Crystal record: Ba4AgGe (C2/c)

The starting structure is a calculated one from the Alexandria database (agm003754724).

Our DFT code relaxed the cell in r2SCAN, with our DFT code's soft PAW datasets, plane waves to 500 eV, Gaussian smearing of 0.1 eV. That geometry also served for the hybrid HSE06 (our DFT code). A copy was also relaxed with PBEsol (our DFT code) and the machine-learned potential PET-OMAD-S.

Computing times, on virtual CPUs of a shared AMD EPYC server
Method | k-points | One run
r2SCAN (our DFT code) | 5×5×6 | 1.8 min on 2 CPUs
r2SCAN (VASP) | 5×5×6 | not given
PBEsol (our DFT code) | 5×5×6 | 1.8 min on 1 CPU
r2SCAN+SOC (our DFT code) | 5×5×6 | 2.2 min on 8 CPUs
MGGAC (VASP) | 5×5×6 | not given
HSE06 (our DFT code) | 5×5×6 | 64 s on 16 CPUs
HISS (our DFT code) | 5×5×6 | 82 s on 16 CPUs
PET-OMAD-S | n/a | under 1 s on 1 CPU
One run is the wall time to compute the 12-atom cell from scratch, at fixed geometry with those k-points, plus any analysis of its bands, orbitals and charges, which differs between methods.

HSE06 tends to make a metal's bands too wide and its moments too large, so a GGA is often nearer to measurement. The density of states is a broadened average over interpolated bands, and can be 20% or more from the value at the Fermi level itself.

Property | r2SCAN | HSE06 | PBEsol | PET-OMAD-S
Formation energy (eV/atom) | −0.337 | n/a | −0.281 | −0.250
Volume per atom (Å³) | 43.49 | n/a | 40.53 | 40.83
Density of states within 0.4 eV of E_F (states/eV per atom) | 0.87 | 0.74 | 1.02 | n/a
Highest phonon at Γ (cm⁻¹) | n/a | n/a | 112 | 108

It has no band gap in r2SCAN. It has none in HSE06 or HISS either.

At 0 K, PBEsol finds a vibration that is very soft or unstable.

The crystal is monoclinic (C2/c). Its primitive cell in extended XYZ format, in Å:
12
Lattice="5.4097 -7.6257 -0.0601 5.4097 7.6257 -0.0601 -4.8722 0 6.3799" pbc="T T T"
Ge 4.192 2.044 1.535
Ge 1.756 -2.044 4.725
Ag 4.192 -7.596 1.535
Ag 1.756 7.596 4.725
Ba 6.334 -4.7 0.58
Ba -0.387 4.7 5.679
Ba 2.049 -4.7 2.489
Ba 3.898 4.7 3.77
Ba 6.289 -0.723 1.497
Ba -0.342 0.723 4.763
Ba 2.094 -0.723 1.573
Ba 3.853 0.723 4.687